Crystal record: InGa7Se8 (P-42m)

This crystal was built from InTe (I4/mcm) by replacing Te by Se, then replacing 87.5% of the In by Ga in an ordered pattern.

PBEsol: plane-wave DFT, gave the structure
PET-OMat-S: machine-learned potential, relaxed for itself

Computing times, on virtual CPUs of a shared Intel Xeon (Granite Rapids) server
Method | k-points | One run
PBEsol | 4×3×3 | 2.1 min on 1 CPU
r2SCAN+SOC | 4×3×3 | 5.4 min on 4 CPUs
PET-OMat-S | n/a | under 1 s on 1 CPU
One run is the wall time to compute the 16-atom cell from scratch, at fixed geometry with those k-points, plus any analysis of its bands, orbitals and charges, which differs between methods.

A machine-learned potential finds that this structure, once disturbed, distorts and gains at least 16 meV per atom.

The crystal is tetragonal (P-42m). Its primitive cell in POSCAR format:
InGa7Se8
1.0
0 0 6.3177
-7.5903 0 0
0 -7.5903 0
Ga In Se
7 1 8
Direct
0.75 0 0
0.25 0.5 0.5
0.25 0 0
0.75 0.5 0.5
0.25 0.5 0
0.75 0 0.5
0.25 0 0.5
0.75 0.5 0
0.9986 0.8268 0.3268
0.481 0.3175 0.8175
0.019 0.6825 0.8175
0.5014 0.1732 0.3268
0.5014 0.8268 0.6732
0.019 0.3175 0.1825
0.481 0.6825 0.1825
0.9986 0.1732 0.6732

At 0 K, PBEsol finds it unstable, with imaginary vibration at the zone centre (down to 83i cm⁻¹).

Method | Formation energy (eV/atom) | Volume per atom (Å³)
PBEsol | −0.390 | 22.75
PET-OMat-S | −0.416 | 24.92

It has no band gap in PBEsol.